Relaxed structures: Fe2Pt3

Films of Fe2Pt3 with (100) faces were cut to different thicknesses. Each has the bulk's composition, and bare surfaces. The in-plane lattice was held at the bulk's, and all atoms relaxed.

The (100) surface of Fe2Pt3 (Fdd2), 4.6 Å film, spin-polarized, relaxed in r2SCAN:
10
Lattice="6.9338 -0.0085 0 -1.6203 4.4632 0 0 0 16.0846" pbc="T T F"
Pt 2.63 2.303 6.653
Pt 4.737 0.541 6.808
Pt 0.52 4.063 6.8
Fe 0.169 1.48 7.18
Fe 5.089 3.128 7.185
Fe 3.636 1.476 8.905
Fe 1.623 3.132 8.899
Pt 1.271 0.546 9.276
Pt 3.987 4.059 9.284
Pt -0.836 2.307 9.432

The (100) surface of Fe2Pt3 (Fdd2), 4.6 Å film, spin-polarized, relaxed in PBEsol:
10
Lattice="6.8835 -0.0004 0 -1.6034 4.4167 0 0 0 16.0846" pbc="T T F"
Pt 2.613 2.283 6.694
Pt 4.704 0.539 6.828
Pt 0.522 4.027 6.826
Fe 0.176 1.451 7.171
Fe 5.05 3.116 7.172
Fe 3.618 1.45 8.914
Fe 1.608 3.116 8.912
Pt 1.262 0.539 9.257
Pt 3.964 4.027 9.259
Pt -0.829 2.283 9.391

The (100) surface of Fe2Pt3 (Fdd2), 6.9 Å film, spin-polarized, relaxed in r2SCAN:
15
Lattice="6.9338 -0.0085 0 -1.6203 4.4632 0 0 0 18.3891" pbc="T T F"
Pt 4.125 0.267 6.923
Pt 2.086 2.031 6.923
Pt -0.031 3.759 6.917
Fe 4.504 2.87 6.961
Fe -0.356 1.11 7.071
Fe 1.53 3.342 9.133
Pt 3.912 4.207 9.118
Pt -0.905 2.493 9.195
Pt 1.234 0.709 9.272
Fe 3.616 1.574 9.256
Fe 6.495 1.071 11.318
Fe 0.017 3.766 11.428
Pt 4.031 0.211 11.466
Pt 1.978 2.013 11.466
Pt 4.546 2.895 11.472

The (100) surface of Fe2Pt3 (Fdd2), 6.9 Å film, spin-polarized, relaxed in PBEsol:
15
Lattice="6.8835 -0.0004 0 -1.6034 4.4167 0 0 0 18.3891" pbc="T T F"
Pt -0.025 3.708 6.946
Pt 4.099 0.248 6.955
Pt 2.065 1.997 6.953
Fe 4.473 2.828 7.031
Fe -0.357 1.077 7.08
Pt 3.892 4.204 9.134
Fe 3.561 1.6 9.235
Pt -0.897 2.472 9.195
Fe 1.522 3.36 9.154
Pt 1.201 0.727 9.255
Fe 6.466 1.055 11.309
Pt 4.018 0.207 11.437
Pt 1.976 1.977 11.434
Pt 4.524 2.86 11.443
Fe 0.035 3.716 11.358

The (100) surface of Fe2Pt3 (Fdd2), 9.2 Å film, spin-polarized, relaxed in r2SCAN:
20
Lattice="6.9338 -0.0085 0 -1.6203 4.4632 0 0 0 20.6936" pbc="T T F"
Pt 2.402 2.071 6.828
Pt 4.479 0.317 6.864
Pt 0.277 3.797 6.912
Fe 4.821 2.93 7.071
Fe -0.024 1.179 7.217
Fe 3.92 1.723 9.029
Fe 1.815 3.391 9.006
Pt 1.579 0.744 9.24
Pt 4.16 4.342 9.207
Pt -0.603 2.541 9.415
Pt 3.674 0.305 11.278
Pt 1.504 2.115 11.487
Pt 4.236 2.971 11.453
Fe 6.092 1.155 11.688
Fe -0.357 3.959 11.665
Fe 2.632 3.406 13.476
Fe 2.164 0.703 13.622
Pt 4.554 1.561 13.782
Pt 0.201 2.553 13.829
Pt 5.059 4.298 13.866

The (100) surface of Fe2Pt3 (Fdd2), 9.2 Å film, spin-polarized, relaxed in PBEsol:
20
Lattice="6.8835 -0.0004 0 -1.6034 4.4167 0 0 0 20.6936" pbc="T T F"
Pt 4.449 0.297 6.935
Pt 2.398 2.037 6.884
Pt 0.3 3.742 6.96
Fe 4.806 2.901 7.138
Fe -0.026 1.149 7.201
Fe 1.82 3.377 9.048
Fe 3.859 1.725 9.078
Pt 1.54 0.747 9.242
Pt 4.146 4.327 9.229
Pt -0.605 2.528 9.387
Pt 3.639 0.319 11.306
Pt 1.506 2.119 11.465
Pt 4.18 2.956 11.451
Fe 6.063 1.168 11.646
Fe -0.385 3.934 11.616
Fe 2.614 3.357 13.493
Fe 2.166 0.693 13.556
Pt 4.544 1.533 13.733
Pt 0.206 2.506 13.758
Pt 5.038 4.245 13.809
